Relaxed structures: NaSO4

In NaSO4, every S atom was replaced by Se or Te. Each began in the structure of NaSO4, and the atoms and the lattice relaxed within its symmetry.

NaSeO4 (P-1), held on the lattice of NaSO4, relaxed in HSE06 (VASP):
{"group": "P-1", "cell": {"a": 4.861, "b": 5.682, "c": 6.059, "alpha": 101.79, "beta": 102.65, "gamma": 98.37}, "sites": [["Na", "2i", 0.0284, 0.3139, 0.2121], ["O", "2i", 0.2048, 0.3701, 0.6006], ["O", "2i", 0.217, 0.0906, 0.9209], ["O", "2i", 0.2935, 0.6204, 0.1027], ["O", "2i", 0.4284, 0.9575, 0.5809], ["Se", "2i", 0.3845, 0.2289, 0.7682]]}

NaSeO4 (P-1), held on the lattice of NaSO4, relaxed in PBEsol (GPAW):
{"group": "P-1", "cell": {"a": 4.824, "b": 5.654, "c": 6.104, "alpha": 101.87, "beta": 102.74, "gamma": 97.68}, "sites": [["Na", "2i", 0.0362, 0.311, 0.2174], ["O", "2i", 0.2038, 0.3772, 0.6047], ["O", "2i", 0.2179, 0.0878, 0.9251], ["O", "2i", 0.2855, 0.6165, 0.0967], ["O", "2i", 0.433, 0.955, 0.5834], ["Se", "2i", 0.3866, 0.232, 0.7738]]}

NaSeO4 (P-1), held on the lattice of NaSO4, relaxed in r2SCAN (VASP):
{"group": "P-1", "cell": {"a": 4.773, "b": 5.578, "c": 6.042, "alpha": 101.61, "beta": 102.87, "gamma": 97.67}, "sites": [["Na", "2i", 0.036, 0.3119, 0.218], ["O", "2i", 0.2024, 0.3769, 0.6039], ["O", "2i", 0.2176, 0.087, 0.9273], ["O", "2i", 0.2838, 0.6184, 0.0981], ["O", "2i", 0.4309, 0.952, 0.584], ["Se", "2i", 0.3864, 0.2303, 0.7738]]}
